Relaxed structures: Cd4ZnSeTe4

One point defect at a time was put into Cd4ZnSeTe4: Te-on-Cd antisite (next to 2 Se and 2 Te); Cd-on-Te antisite (next to 2 Cd and 2 Zn). The perfect cell has 30 atoms. Its lattice was held, and the atoms relaxed.

A neutral Te-on-Cd antisite (next to 2 Se and 2 Te) in Cd4ZnSeTe4 (I-4m2), 30-atom cell, spin-polarized, relaxed in HSE06:
30
Lattice="4.5216 -4.5216 0 4.5216 9.0431 0 2.2608 -2.2608 16.0023" pbc="T T T"
Zn 4.522 0 0.014
Zn 4.537 4.52 0.03
Zn 9.027 4.524 0.03
Te 4.511 -2.249 1.478
Te 4.532 2.249 1.478
Te 4.522 6.782 1.481
Cd 2.261 2.261 3.146
Cd 2.259 -2.216 3.174
Cd 6.784 2.216 3.174
Te 6.782 4.522 4.788
Te 2.213 0.036 4.878
Te 6.83 -0.036 4.878
Cd 4.522 0 6.477
Cd 8.968 4.487 6.546
Cd 4.597 4.556 6.546
Se 4.134 -2.251 7.929
Se 4.909 2.251 7.929
Se 9.043 2.261 8.036
Te 6.782 -2.261 8.641
Cd 6.939 2.204 9.679
Cd 6.626 6.839 9.679
Te 6.765 -4.386 11.181
Te 6.8 -0.135 11.181
Te 6.782 4.522 11.253
Cd 4.522 0 12.841
Cd 4.544 -4.486 12.91
Cd 9.02 -0.036 12.91
Te 4.509 -2.231 14.591
Te 4.534 2.231 14.591
Te 9.043 2.261 14.564

A neutral Te-on-Cd antisite (next to 2 Se and 2 Te) in Cd4ZnSeTe4 (I-4m2), 30-atom cell, spin-polarized, relaxed in PBEsol:
30
Lattice="4.4749 -4.4749 0 4.4749 8.9498 0 2.2375 -2.2375 15.7902" pbc="T T T"
Zn 4.475 0 0.001
Zn 4.497 4.474 0.035
Zn 8.928 4.475 0.035
Te 4.458 -2.221 1.445
Te 4.492 2.221 1.445
Te 4.475 6.712 1.457
Cd 2.238 -2.179 3.136
Cd 2.237 2.237 3.089
Cd 6.712 2.179 3.136
Te 6.712 4.475 4.713
Te 2.185 0.048 4.818
Te 6.765 -0.048 4.818
Cd 4.475 0 6.407
Cd 8.868 4.433 6.471
Cd 4.557 4.517 6.471
Se 4.047 -2.23 7.81
Se 4.903 2.23 7.81
Se 8.95 2.237 7.953
Te 6.712 -2.237 8.453
Cd 6.874 2.148 9.592
Cd 6.551 6.802 9.592
Te 6.695 -4.268 11.021
Te 6.73 -0.207 11.021
Te 6.712 4.475 11.109
Cd 4.506 -4.436 12.743
Cd 4.475 0 12.665
Cd 8.918 -0.039 12.743
Te 4.453 -2.203 14.403
Te 4.497 2.203 14.403
Te 8.95 2.237 14.372

A neutral Te-on-Cd antisite (next to 2 Se and 2 Te) in Cd4ZnSeTe4 (I-4m2), 30-atom cell, spin-polarized, relaxed in r2SCAN:
30
Lattice="4.5138 -4.5138 0 4.5138 9.0277 0 2.2569 -2.2569 15.9684" pbc="T T T"
Zn 4.514 0 0.01
Zn 4.532 4.513 0.033
Zn 9.01 4.514 0.033
Te 4.5 -2.243 1.46
Te 4.527 2.243 1.46
Te 4.514 6.771 1.467
Cd 2.257 2.257 3.126
Cd 2.256 -2.204 3.163
Cd 6.771 2.204 3.163
Te 6.771 4.514 4.766
Te 2.204 0.041 4.866
Te 6.823 -0.041 4.866
Cd 4.514 0 6.464
Cd 8.944 4.477 6.538
Cd 4.597 4.551 6.538
Se 4.096 -2.246 7.905
Se 4.932 2.246 7.905
Se 9.028 2.257 8.027
Te 6.771 -2.257 8.577
Cd 6.934 2.191 9.679
Cd 6.608 6.836 9.679
Te 6.753 -4.359 11.159
Te 6.788 -0.155 11.159
Te 6.771 4.514 11.238
Cd 4.514 0 12.819
Cd 4.541 -4.476 12.892
Cd 9.001 -0.038 12.892
Te 9.028 2.257 14.543
Te 4.498 -2.226 14.573
Te 4.53 2.226 14.573

A neutral Cd-on-Te antisite (next to 2 Cd and 2 Zn) in Cd4ZnSeTe4 (I-4m2), 30-atom cell, relaxed in HSE06:
30
Lattice="4.5216 -4.5216 0 4.5216 9.0431 0 2.2608 -2.2608 16.0023" pbc="T T T"
Zn 4.114 0.004 0.231
Zn 4.929 4.518 0.231
Te 4.46 -2.321 1.442
Te 4.583 6.842 1.442
Te 4.522 2.261 1.584
Cd 2.261 -2.261 3.236
Cd 6.871 2.202 3.181
Cd 2.172 2.319 3.181
Te 2.275 0.039 4.835
Te 6.768 4.482 4.835
Te 6.782 0 4.896
Cd 4.522 -4.522 6.496
Cd 4.509 0.069 6.573
Cd 4.535 4.452 6.573
Se 4.473 -2.254 7.919
Se 9.092 2.254 7.919
Se 4.522 2.261 8.076
Cd 2.261 -2.261 9.445
Cd 6.662 -2.298 9.437
Cd 6.903 2.298 9.437
Te 6.782 0 11.029
Te 6.711 -4.541 11.136
Te 6.854 4.541 11.136
Cd 4.52 0.849 12.498
Cd 4.523 3.673 12.498
Cd 4.522 -4.522 12.949
Te 4.526 -2.017 14.39
Te 9.039 2.017 14.39
Cd 4.522 2.261 15.235
Zn 2.261 -2.261 15.803

A neutral Cd-on-Te antisite (next to 2 Cd and 2 Zn) in Cd4ZnSeTe4 (I-4m2), 30-atom cell, relaxed in PBEsol:
30
Lattice="4.4749 -4.4749 0 4.4749 8.9498 0 2.2375 -2.2375 15.7902" pbc="T T T"
Zn 4.1 0.013 0.17
Zn 4.85 4.462 0.17
Te 4.404 -2.299 1.372
Te 4.545 6.774 1.372
Te 4.475 2.237 1.53
Cd 6.813 2.181 3.103
Cd 2.136 2.294 3.103
Cd 2.237 -2.237 3.17
Te 2.252 0.043 4.754
Te 6.712 0 4.813
Te 6.697 4.432 4.754
Cd 4.475 -4.475 6.408
Cd 4.462 0.073 6.485
Cd 4.488 4.402 6.485
Se 4.432 -2.23 7.823
Se 8.992 2.23 7.823
Se 4.475 2.237 7.987
Cd 6.599 -2.267 9.34
Cd 2.237 -2.237 9.331
Cd 6.826 2.267 9.34
Te 6.712 0 10.941
Te 6.684 -4.492 11.018
Te 6.74 4.492 11.018
Cd 8.934 -0.832 12.457
Cd 4.491 0.832 12.457
Cd 4.475 -4.475 12.746
Te 4.48 -1.965 14.157
Te 8.944 1.965 14.157
Cd 4.475 2.237 15.115
Zn 2.237 -2.237 15.558

A neutral Cd-on-Te antisite (next to 2 Cd and 2 Zn) in Cd4ZnSeTe4 (I-4m2), 30-atom cell, relaxed in r2SCAN:
30
Lattice="4.5138 -4.5138 0 4.5138 9.0277 0 2.2569 -2.2569 15.9684" pbc="T T T"
Zn 4.165 0.011 0.197
Zn 4.863 4.503 0.197
Te 4.447 -2.316 1.41
Te 4.58 6.83 1.41
Te 4.514 2.257 1.562
Cd 2.257 -2.257 3.217
Cd 6.868 2.205 3.155
Cd 2.159 2.309 3.155
Te 2.273 0.039 4.821
Te 6.755 4.475 4.821
Te 6.771 0 4.874
Cd 4.514 -4.514 6.485
Cd 4.505 0.073 6.563
Cd 4.523 4.441 6.563
Se 4.467 -2.25 7.905
Se 9.075 2.25 7.905
Se 4.514 2.257 8.071
Cd 2.257 -2.257 9.429
Cd 6.651 -2.297 9.429
Cd 6.891 2.297 9.429
Te 6.771 0 11.027
Te 6.713 -4.536 11.129
Te 6.829 4.536 11.129
Cd 4.519 0.849 12.523
Cd 4.508 3.665 12.523
Cd 4.514 -4.514 12.929
Te 4.53 -2.001 14.364
Te 9.011 2.001 14.364
Cd 4.514 2.257 15.193
Zn 2.257 -2.257 15.759
